Monoclinic Mg4Zn3HgSe2Te6 from first principles

Mg4Zn3HgSe2Te6 was modelled from Cd2Hg2SeTe3 (Pmm2; itself made from HgTe by substitution) by replacing Cd by Mg, then replacing 75% of the Hg by Zn in an ordered pattern.

Method
PBE: plane-wave DFT (VASP), gave the structure
MACE-MPA-0: machine-learned potential, relaxed for itself

Computing times, on virtual CPUs of a shared server
Method | k-points | One run
PBE (VASP) | 3×3×3 | 5 min on 2 CPUs
MACE-MPA-0 | n/a | under 1 s on 1 CPU
One run is the wall time to compute the 16-atom cell from scratch, at fixed geometry with those k-points, plus any analysis of its bands, orbitals and charges, which differs between methods.

Spin-orbit coupling is left out of the properties listed below, though the crystal holds Hg and Te. In PBE, the valence edge lies off the points of symmetry and was only roughly located, which at times puts the hole mass 10% or more off.

Properties
Property | PBE | MACE-MPA-0
Band gap (eV) | 1.05 | n/a
Formation energy (eV/atom) | −0.677 | −0.699
Volume per atom (Å³) | 31.02 | 31.29
Bulk modulus (GPa) | n/a | 39
Harmonic-mean electron mass (m_e) | 0.114 | n/a
Harmonic-mean hole mass (m_e) | 0.54 | n/a

In PBE the gap is nearly direct in this ordered cell; the valence edge is mainly Te p; the conduction edge is mainly Te s, Hg s and Zn s.

Stability
At 0 K, MACE-MPA-0 finds no imaginary vibration at the zone centre.

Structure
data_Mg4Zn3HgSe2Te6
_symmetry_space_group_name_H-M 'Cm'
_symmetry_Int_Tables_number 8
_cell_length_a 12.546
_cell_length_b 8.905
_cell_length_c 8.884
_cell_angle_alpha 90
_cell_angle_beta 90.07
_cell_angle_gamma 90
loop_
_atom_site_label
_atom_site_fract_x
_atom_site_fract_y
_atom_site_fract_z
Se1 0.8744 0 0.0118
Se2 0.3806 0 0.0017
Mg1 0.2665 0.2494 0.0066
Mg2 0.2443 0.2476 0.4965
Te1 0.1155 0.2481 0.2406
Te2 0.8744 0 0.4846
Te3 0.3817 0 0.5012
Te4 0.1259 0.2638 0.7606
Zn1 0.9944 0 0.235
Zn2 0.4967 0 0.2383
Hg1 0.9991 0 0.7544
Zn3 0.4945 0 0.7644